Computed properties of Sr2SiGeH12 (R-3m)

This crystal was built from SrGeF6 (R-3m) by replacing F by H, then replacing 50% of the Ge by Si in an ordered pattern.

The geometry is from HSE06 (VASP, 520 eV cutoff) under symmetry constraints. Single-point runs followed with RPA@r2SCAN (VASP). Values from r2SCAN (VASP) follow a separate relaxation.

Computing times, on virtual CPUs of a shared Intel Xeon server
Method | k-points | One run
HSE06 (VASP) | 3×3×3 | not given
r2SCAN (VASP) | 5×5×5 | not given
SCAN (GPAW) | 5×5×5 | 78 s on 2 CPUs
TASK (GPAW) | 5×5×5 | 2.1 min on 2 CPUs
revM06 (VASP) | 3×3×3 | not given
RPA@r2SCAN (VASP) | n/a | not given
HSE06+BSE (VASP) | 7×7×7 | not given
One run is the wall time to compute the 16-atom cell from scratch, at fixed geometry with those k-points, plus any analysis of its bands, orbitals and charges, which differs between methods. Semilocal runs correct the energies, forces and stresses of HSE06 (VASP) and revM06 (VASP) for a coarse k-mesh, and a single run's time leaves them out. The time of a method with +BSE in its name includes its semilocal bands and screening, but not the run whose gap it borrows. The RPA's time for a cell covers about twenty starts of its program, on the primitive cell and several k-meshes, which count as one run.

The RPA's numerical error is about 5 meV per atom in a crystal with a clear gap and 15 in one without, or at times three times that, so it doesn't resolve smaller differences. The HSE06 k-mesh is coarse, which can put its gap about 0.05 eV off.

{"space_group": "R-3m (No. 166, hexagonal axes)", "abc_angstrom": [6.681, 6.681, 12.512], "angles": [90, 90, 120], "sites": [["H", "18h", 0.2212, 0.1106, 0.0759], ["H", "18h", 0.1027, 0.5513, 0.0866], ["Si", "3a", 0, 0, 0], ["Ge", "3b", 0, 0, 0.5], ["Sr", "6c", 0, 0, 0.2487]]}

At 0 K, PBEsol in the program GPAW finds it unstable, with imaginary vibration at the zone centre (down to 228i cm⁻¹).

Method | Band gap (eV) | Formation energy (eV/atom) | Volume per atom (Å³) | Harmonic-mean electron mass (m_e)
HSE06 | 2.08 | −0.135 | 10.08 | n/a
r2SCAN | 1.61 | −0.179 | 10.03 | 0.321
RPA@r2SCAN | n/a | −0.146 | n/a | n/a

In HSE06 the gap is indirect; the conduction edge is mainly Ge s and Si s. revM06 typically makes a semiconductor's gap 1.3 eV too wide. The hybrid revM06 in the program VASP disagrees on the band gap, giving 3.86 eV. Local-orbital PBEsol+D3 in the program SIESTA disagrees on the band gap, giving 0.76 eV. Excitons were added by the Bethe-Salpeter equation (HSE06+BSE, in VASP), on r2SCAN bands moved rigidly to the gap of HSE06. The equation's k-mesh and limited bands can put its refractive index 5% off, or 10% near the absorption edge. HSE06's gap is often 1 to 3 eV too narrow in a wide-gap crystal, and about 1 eV in a thin film, which puts the excitons too low by as much, and an index up to 15% too high. In HSE06+BSE, the mean refractive index at 589 nm is 2.36.